Relaxed structures: Li3BS3

In Li3BS3, one B atom in 4 was replaced by Be, Si or Ge. All runs used one cell of 28 atoms, in which the atoms and the lattice relaxed.

Li3BS3 (Pnma), relaxed in PBEsol (GPAW):
{"group": "Pnma", "cell": {"a": 8.128, "b": 9.981, "c": 6.138}, "sites": [["B", "4c", 0.1149, 0.75, 0.121], ["Li", "4c", 0.0095, 0.25, 0.4467], ["Li", "8d", 0.1733, 0.5064, 0.905], ["S", "4c", 0.1985, 0.75, 0.8438], ["S", "8d", 0.073, 0.5923, 0.2626]]}

Be substituting for B in Li3BS3 (Pnma), 1 in 4, spin-polarized, relaxed in PBEsol (GPAW):
28
Lattice="0.0334 0 6.171 8.1651 0 0.0434 0 9.8218 0" pbc="T T T"
Li 4.116 2.455 0.422
Li 6.751 0.109 0.604
Li 6.751 4.802 0.604
B 0.97 7.366 0.707
S 6.347 2.455 1.32
S 4.663 5.804 1.46
S 4.663 8.929 1.46
S 0.607 5.808 1.585
S 0.607 8.925 1.585
S 2.397 2.455 2.19
B 5.026 7.366 2.325
Li 2.639 0.019 2.563
Li 2.639 4.892 2.563
Li 8.169 2.455 2.906
Li 5.614 0.199 3.495
Li 5.614 4.711 3.495
Li 8.146 7.366 3.478
B 3.163 2.455 3.85
S 5.756 7.366 3.993
S 7.638 0.783 4.613
S 7.638 4.128 4.613
S 3.565 0.892 4.708
S 3.565 4.018 4.708
S 1.716 7.366 5.191
Be 7.156 2.455 5.644
Li 1.472 4.931 5.591
Li 1.472 9.801 5.591
Li 4.084 7.366 5.784

Si substituting for B in Li3BS3 (Pnma), 1 in 4, spin-polarized, relaxed in PBEsol (GPAW):
28
Lattice="0.0355 0 6.2113 8.0807 0 0.047 0 10.0256 0" pbc="T T T"
Li 4.053 2.506 0.343
Li 6.601 0.023 0.581
Li 6.601 4.99 0.581
B 0.895 7.519 0.717
S 6.364 2.506 1.199
S 4.554 5.946 1.492
S 4.554 9.092 1.492
S 0.54 5.949 1.591
S 0.54 9.089 1.591
S 2.431 2.506 2.202
B 4.913 7.519 2.359
Li 2.562 0.065 2.589
Li 2.562 4.948 2.589
Li 0.048 2.506 2.807
Li 8.023 7.519 3.473
Li 5.465 5.072 3.635
Li 5.465 9.966 3.635
B 3.164 2.506 3.882
S 5.621 7.519 4.048
S 7.607 0.744 4.563
S 7.607 4.268 4.563
S 3.528 0.932 4.742
S 3.528 4.081 4.742
S 1.638 7.519 5.237
Li 1.51 5.104 5.661
Li 1.51 9.934 5.661
Si 7.749 2.506 5.753
Li 3.992 7.519 5.888

Ge substituting for B in Li3BS3 (Pnma), 1 in 4, spin-polarized, relaxed in PBEsol (GPAW):
28
Lattice="0.0485 0 6.2286 8.0062 0 0.0647 0 10.0845 0" pbc="T T T"
Li 4.011 2.521 0.352
Li 6.498 0.035 0.561
Li 6.498 5.007 0.561
B 0.862 7.563 0.708
S 6.269 2.521 1.297
S 4.47 5.988 1.503
S 4.47 9.139 1.503
S 0.502 5.993 1.578
S 0.502 9.134 1.578
S 2.402 2.521 2.226
B 4.835 7.563 2.364
Li 2.491 0.072 2.635
Li 2.491 4.97 2.635
Li 8.024 2.521 2.94
Li 7.957 7.563 3.494
Li 5.456 5.1 3.609
Li 5.456 10.027 3.609
B 3.164 2.521 3.896
S 5.561 7.563 4.045
S 7.609 0.69 4.582
S 7.609 4.352 4.582
S 3.538 0.948 4.754
S 3.538 4.094 4.754
S 1.637 7.563 5.25
Li 1.562 5.185 5.693
Li 1.562 9.941 5.693
Ge 7.819 2.521 5.857
Li 3.979 7.563 5.91
